GeSi5C5Sn (Pmm2)

The starting structure is that of SiC (F-43m), with 1/6 of the Si replaced by Sn and 1/6 of the C replaced by Ge in one ordered arrangement.

We optimised the atoms and lattice with plane-wave r2SCAN in VASP, keeping the symmetry. For comparison we relaxed it with the machine-learned potential PET-OMat-S.

Computing times, on virtual CPUs of a shared Intel Xeon server
Method | k-points | One run
r2SCAN (VASP) | 9×9×2 | not given
r2SCAN (GPAW) | 9×9×2 | 1.8 min on 8 CPUs
LAK (VASP) | 9×9×2 | not given
TASK (VASP) | 9×9×2 | not given
HSE06 (VASP) | 10×10×2 | not given
PET-OMat-S | n/a | under 1 s on 1 CPU
One run is the wall time to compute the 12-atom cell from scratch, at fixed geometry with those k-points, plus any analysis of its bands, orbitals and charges, which differs between methods. HSE06 (VASP) takes its exact exchange from every second k-point along each axis.

The formation energy's elemental references include diamond-cubic C. The density of states is a broadened average over interpolated bands, and can be 20% or more from the value at the Fermi level itself.

The crystal is orthorhombic (Pmm2). Its primitive cell in JSON:
{"lattice_angstrom": [[3.2357, 0.0, 0.0], [0.0, 3.246, 0.0], [0.0, 0.0, 14.3666]], "species": ["C", "C", "C", "C", "C", "Si", "Si", "Si", "Si", "Si", "Ge", "Sn"], "fractional": [[0.0, 0.0, 0.9842], [0.0, 0.0, 0.3564], [0.5, 0.5, 0.5024], [0.0, 0.0, 0.6463], [0.5, 0.5, 0.8407], [0.5, 0.0, 0.2854], [0.0, 0.5, 0.4295], [0.5, 0.0, 0.576], [0.5, 0.0, 0.9108], [0.0, 0.5, 0.0547], [0.5, 0.5, 0.1706], [0.0, 0.5, 0.743]]}

Formation energy (eV/atom): r2SCAN gives 0.121, PET-OMat-S gives 0.156
Volume per atom (Å³): r2SCAN gives 12.57, PET-OMat-S gives 12.79
Bulk modulus (GPa): PET-OMat-S gives 156
Density of states within 0.4 eV of E_F (states/eV per atom): r2SCAN gives 0.12

It has no band gap in r2SCAN. It has none in HSE06 either.

At 0 K, PET-OMat-S finds no imaginary vibration in a supercell of 48 atoms. In r2SCAN it is unstable against its elements.